Relaxed structures: HfMn2Ni9

The Mn and Hf atoms of HfMn2Ni9 were arranged in different patterns on the sites that they share. All patterns used one cell of 24 atoms with 6 of these sites, and the atoms and the lattice relaxed.

HfMn2Ni9 (I4/mmm), I4/mmm order with 67% unlike pairs, spin-polarized, relaxed in PBEsol:
{"group": "I4/mmm", "cell": {"a": 5.048, "c": 21.373}, "sites": [["Hf", "4e", 0, 0, 0.336], ["Mn", "2a", 0, 0, 0], ["Mn", "2b", 0, 0, 0.5], ["Mn", "4e", 0, 0, 0.1662], ["Ni", "4c", 0, 0.5, 0], ["Ni", "8f", 0.25, 0.25, 0.25], ["Ni", "8g", 0, 0.5, 0.1655], ["Ni", "16m", 0.245, 0.245, 0.0804]]}

HfMn2Ni9 (I4/mmm), I4/mmm order with 56% unlike pairs, spin-polarized, relaxed in r2SCAN:
{"group": "I4/mmm", "cell": {"a": 5.103, "c": 21.569}, "sites": [["Hf", "4e", 0, 0, 0.4163], ["Mn", "4e", 0, 0, 0.0865], ["Mn", "4e", 0, 0, 0.2527], ["Ni", "4d", 0, 0.5, 0.25], ["Ni", "8g", 0, 0.5, 0.0841], ["Ni", "8h", 0.2409, 0.2409, 0], ["Ni", "16m", 0.2453, 0.2453, 0.1692]]}

HfMn2Ni9 (I4/mmm), I4/mmm order with 56% unlike pairs, spin-polarized, relaxed in PBEsol:
{"group": "I4/mmm", "cell": {"a": 5.053, "c": 21.32}, "sites": [["Hf", "4e", 0, 0, 0.4163], ["Mn", "4e", 0, 0, 0.0865], ["Mn", "4e", 0, 0, 0.2527], ["Ni", "4d", 0, 0.5, 0.25], ["Ni", "8g", 0, 0.5, 0.0846], ["Ni", "8h", 0.2396, 0.2396, 0], ["Ni", "16m", 0.2447, 0.2447, 0.1696]]}
